PrCrC4 (Cmmm)

The starting structure is that of DyOsB4 (Pbam), with Dy replaced by Pr, Os replaced by Cr, and B replaced by C.

Method
VASP relaxed the atoms and the lattice in PBE, with PBE PAW potentials (C, Cr_pv, Pr_3), a 520 eV cutoff, Gaussian smearing of 0.1 eV and 4×2×8 k-points along the computed cell's own vectors. The spins are collinear and spin–orbit coupling is left out, so no moment has an orbital part. An atom's moment is the part within a sphere round it, so the atoms' moments needn't add up to the cell's. In a test, a search of spin orders like the one below ended with antiparallel spins for three in four known antiferromagnets, and with parallel ones for seven in eight ferromagnets.

Computing times, on virtual CPUs of a shared server
Method | k-points | Work | Runs | Total CPU time
PBE (VASP) | 4×2×8 | 1 cell of 24 atoms, relaxed | 8 | 4 h
A total includes any relaxation, mostly from another method's geometry, and further runs for band edges, spin states, other properties or references, whose cells and meshes can differ.

The atoms moved far, or the cell changed much in shape, as it relaxed. So its bonds may not be those of the starting structure. The 4f electrons of Pr are frozen in the core, as in Pr³⁺, so no computed moment includes theirs. By Hund's rules the free ion has 3.2 μB, from spin and orbit together, and a crystal's field can lower that. The PBE formation energy is against the pure elements, each relaxed by the same method, and has no fitted corrections. In a test on known compounds, such values lay typically 0.05 eV per atom from measured enthalpies, and over 0.18 in one case of ten.

Structure
The crystal is orthorhombic (Cmmm). Its 24-atom cell in extended XYZ format, in Å:
24
Lattice="6.2214 0 0 0 13.3277 0 0 0 3.4934" pbc="T T T"
C 3.111 2.309 1.747
C 3.111 11.019 1.747
C 0 4.355 1.747
C 0 8.972 1.747
C 4.382 1.38 1.747
C 1.84 11.947 1.747
C 1.271 5.283 1.747
C 4.951 8.044 1.747
C 5.458 6.664 1.747
C 0.764 6.664 1.747
C 2.347 0 1.747
C 3.874 0 1.747
C 4.951 5.283 1.747
C 1.271 8.044 1.747
C 1.84 1.38 1.747
C 4.382 11.947 1.747
Cr 3.111 1.237 0
Cr 3.111 12.091 0
Cr 0 5.427 0
Cr 0 7.9 0
Pr 3.111 4.427 0
Pr 3.111 8.9 0
Pr 0 2.236 0
Pr 0 11.091 0

Spin moments in μB, without the 4f electrons of Pr, in the same order of atoms:
PBE: 0.00 0.00 0.00 0.00 0.00 0.00 0.00 0.00 0.01 0.01 −0.01 −0.01 0.00 0.00 0.00 0.00 0.38 0.38 −0.38 −0.38 0.00 0.00 0.00 0.00

Results
Property | Method and value
Net spin moment of the 24-atom cell, without the 4f electrons of Pr | PBE gives 0.00 μB
Formation energy | PBE gives 0.328 eV/atom
Volume | PBE gives 12.07 Å³ per atom

In PBE the state given has antiparallel spins that cancel, and no gap or one of under 0.1 eV. Its spins started with sizes of 3 μB on Cr. The crystal was first relaxed from a start with parallel spins, and two other patterns of signs were then tried at that geometry. The lower lay 2 meV per atom of Cr below the first state, so it was relaxed in its turn and is the one given. The first had parallel spins, with a net moment of 1.59 μB for this cell. So small a difference leaves the true order open. The relaxation kept the symmetry of the atoms and their starting spins. Any distortions of under 0.02 Å were then averaged out. The crystal started in the space group Pbam and ended in Cmmm. That change may belong to this one state at 0 K, and need not be seen in a sample.

As the formation energy is positive, the crystal is unstable against its elements in this method.